Relaxed structures: Y5Ge3

One point defect at a time was put into Y5Ge3: Y interstitial; Xe interstitial. The perfect cell has 32 atoms. Its lattice was held, and the atoms relaxed.

A neutral Y interstitial in Y5Ge3 (P63/mcm), 32-atom cell, relaxed in r2SCAN (VASP):
33
Lattice="8.4934 0 0 -4.2467 7.3555 0 0 0 12.8774" pbc="T T T"
Y -1.008 1.926 1.171
Y 3.239 5.449 1.171
Ge 5.233 0.009 1.465
Y 2.05 0.009 1.634
Ge 1.704 2.892 1.562
Ge -2.543 4.482 1.562
Y 4.372 2.433 3.194
Y 0.125 4.942 3.194
Y 7.411 0.009 3.422
Ge 3.314 0.009 4.824
Y 1.147 1.907 4.857
Ge 6.866 2.729 4.852
Ge 2.62 4.645 4.852
Y -3.1 5.468 4.857
Y 6.096 0.009 5.743
Y 4.21 2.579 6.463
Y -0.037 4.795 6.463
Y 2.125 0.009 8.021
Ge 1.674 2.87 8.051
Ge -2.573 4.504 8.051
Y -1.02 1.846 8.179
Y 3.227 5.529 8.179
Ge 5.164 0.009 8.34
Y 4.239 2.503 9.652
Y -0.007 4.871 9.652
Ge 3.336 0.009 11.199
Y 6.395 0.009 11.193
Y 1.074 1.798 11.192
Ge -1.643 2.893 11.212
Ge 2.604 4.481 11.212
Y -3.173 5.577 11.192
Y 4.225 2.391 12.822
Y -0.022 4.984 12.822

A neutral Y interstitial in Y5Ge3 (P63/mcm), 32-atom cell, relaxed in PBEsol (GPAW):
33
Lattice="8.4182 0 0 -4.2091 7.2904 0 0 0 12.6566" pbc="T T T"
Y -1.014 1.925 1.167
Y 3.195 5.384 1.167
Ge 5.188 0.009 1.458
Ge 1.682 2.86 1.544
Ge -2.527 4.449 1.544
Y 2.055 0.009 1.598
Y 4.328 2.402 3.141
Y 0.119 4.907 3.141
Y 7.424 0.009 3.355
Ge 3.26 0.009 4.725
Y 1.138 1.909 4.787
Ge 6.808 2.71 4.759
Ge 2.598 4.599 4.759
Y -3.071 5.4 4.787
Y 6.011 0.009 5.608
Y 4.168 2.547 6.351
Y -0.041 4.762 6.351
Y 2.102 0.009 7.883
Ge 1.661 2.853 7.916
Ge -2.548 4.456 7.916
Y -1.014 1.827 8.019
Y 3.195 5.482 8.019
Ge 5.103 0.009 8.204
Y 4.204 2.491 9.486
Y -0.005 4.818 9.486
Ge 3.323 0.009 11.003
Y 6.342 0.009 11.006
Y 1.067 1.784 11.008
Ge -1.635 2.871 11.019
Ge 2.574 4.438 11.019
Y -3.142 5.525 11.008
Y 4.193 2.38 12.604
Y -0.016 4.929 12.604

A neutral Xe interstitial in Y5Ge3 (P63/mcm), 32-atom cell, relaxed in r2SCAN (VASP):
{"group": "P-31m", "cell": {"a": 8.493, "c": 12.877}, "sites": [["Ge", "6k", 0, 0.3875, 0.1304], ["Ge", "6k", 0, 0.3906, 0.623], ["Xe", "1a", 0, 0, 0], ["Y", "2c", "1/3", "2/3", 0], ["Y", "2d", "1/3", "2/3", 0.5], ["Y", "4h", "1/3", "2/3", 0.2546], ["Y", "6k", 0, 0.2457, 0.3789], ["Y", "6k", 0, 0.2652, 0.8517]]}

A neutral Xe interstitial in Y5Ge3 (P63/mcm), 32-atom cell, relaxed in PBEsol (GPAW):
{"group": "P-31m", "cell": {"a": 8.418, "c": 12.657}, "sites": [["Ge", "6k", 0, 0.3877, 0.1293], ["Ge", "6k", 0, 0.3922, 0.6233], ["Xe", "1a", 0, 0, 0], ["Y", "2c", "1/3", "2/3", 0], ["Y", "2d", "1/3", "2/3", 0.5], ["Y", "4h", "1/3", "2/3", 0.254], ["Y", "6k", 0, 0.2452, 0.3782], ["Y", "6k", 0, 0.2653, 0.854]]}
